Tetragonal Li2HfWO6 from first principles

This crystal was built from Li2SnWO6 (P4/m; itself made from NaTaO3 by substitution) by replacing Sn by Hf.

Our DFT code relaxed the cell in PBEsol, with our DFT code's soft PAW datasets, plane waves to 420 eV, Gaussian smearing of 0.02 eV. That geometry also served for the hybrid HSE06@PBE (GPAW). A copy was also relaxed with the machine-learned potential PET-MAD-S 1.6.

Computing times, on virtual CPUs of a shared Intel Xeon (Granite Rapids) server
Method | k-points | One run
PBEsol (our DFT code) | 5×5×7 | 37 s on 1 CPU
r2SCAN (our DFT code) | 5×5×7 | 20 s on 1 CPU
HSE06@PBE (GPAW) | 3×3×4 | not given
PET-MAD-S 1.6 | n/a | under 1 s on 1 CPU
One run is the wall time to compute the 10-atom cell from scratch, at fixed geometry with those k-points, plus any analysis of its bands, orbitals and charges, which differs between methods.

A machine-learned potential finds that this structure, once disturbed, distorts and gains at least 85 meV per atom. Spin-orbit coupling is left out of the properties listed below, though the crystal holds W.

The crystal is tetragonal (P4/m). Its primitive cell in fractional coordinates:
a, b, c = 5.397, 5.397, 3.938 Å; α, β, γ = 90°, 90°, 90°
Li 0 0.5 0.5
Li 0.5 0 0.5
O 0.6621 0.1887 0
O 0.8113 0.6621 0
O 0.1887 0.3379 0
O 0.3379 0.8113 0
O 0 0 0.5
O 0.5 0.5 0.5
Hf 0 0 0
W 0.5 0.5 0

Li has 8 O at 2.38 to 2.70 Å; Hf has 6 O at 1.97 to 2.09 Å; W has 6 O at 1.89 to 1.97 Å.

Band gap (eV): PBEsol gives 2.19, HSE06@PBE gives 3.88
Formation energy (eV/atom): PBEsol gives −2.513
Volume per atom (Å³): PBEsol gives 11.47, PET-MAD-S 1.6 gives 11.51
Bulk modulus (GPa): PBEsol gives 146, PET-MAD-S 1.6 gives 150
Shear modulus (GPa): PBEsol gives 91, PET-MAD-S 1.6 gives 89
Highest TO phonon at Γ (cm⁻¹): PBEsol gives 883, PET-MAD-S 1.6 gives 907

In PBEsol the valence edge is mainly O p; the conduction edge is mainly W d.

At 0 K, PBEsol finds it unstable, with imaginary vibration at the zone centre (down to 238i cm⁻¹).